Relaxed structures: MgZnO2

Hydrostatic pressure was applied to MgZnO2. The atoms and the lattice relaxed at each pressure.

MgZnO2 (P3m1), at 2.5 GPa, relaxed in PBE (Quantum ESPRESSO):
{"group": "P3m1", "cell": {"a": 3.258, "c": 10.463}, "sites": [["Mg", "1a", 0, 0, 0.7484], ["Mg", "1b", "1/3", "2/3", 0.9963], ["O", "1a", 0, 0, 0.9374], ["O", "1b", "1/3", "2/3", 0.1862], ["O", "1b", "1/3", "2/3", 0.6923], ["O", "1c", "2/3", "1/3", 0.4393], ["Zn", "1b", "1/3", "2/3", 0.5012], ["Zn", "1c", "2/3", "1/3", 0.249]]}

MgZnO2 (P3m1), at 5 GPa, relaxed in PBE (Quantum ESPRESSO):
{"group": "P3m1", "cell": {"a": 3.24, "c": 10.393}, "sites": [["Mg", "1a", 0, 0, 0.7485], ["Mg", "1b", "1/3", "2/3", 0.9961], ["O", "1a", 0, 0, 0.9375], ["O", "1b", "1/3", "2/3", 0.1861], ["O", "1b", "1/3", "2/3", 0.6925], ["O", "1c", "2/3", "1/3", 0.4393], ["Zn", "1b", "1/3", "2/3", 0.5013], ["Zn", "1c", "2/3", "1/3", 0.2487]]}

MgZnO2 (P3m1), at 7.5 GPa, relaxed in PBE (Quantum ESPRESSO):
{"group": "P3m1", "cell": {"a": 3.223, "c": 10.326}, "sites": [["Mg", "1a", 0, 0, 0.7485], ["Mg", "1b", "1/3", "2/3", 0.9959], ["O", "1a", 0, 0, 0.9376], ["O", "1b", "1/3", "2/3", 0.186], ["O", "1b", "1/3", "2/3", 0.6928], ["O", "1c", "2/3", "1/3", 0.4394], ["Zn", "1b", "1/3", "2/3", 0.5013], ["Zn", "1c", "2/3", "1/3", 0.2485]]}

MgZnO2 (P3m1), at 10 GPa, relaxed in PBE (Quantum ESPRESSO):
{"group": "P3m1", "cell": {"a": 3.207, "c": 10.263}, "sites": [["Mg", "1a", 0, 0, 0.7485], ["Mg", "1b", "1/3", "2/3", 0.9957], ["O", "1a", 0, 0, 0.9377], ["O", "1b", "1/3", "2/3", 0.1859], ["O", "1b", "1/3", "2/3", 0.6931], ["O", "1c", "2/3", "1/3", 0.4394], ["Zn", "1b", "1/3", "2/3", 0.5014], ["Zn", "1c", "2/3", "1/3", 0.2482]]}
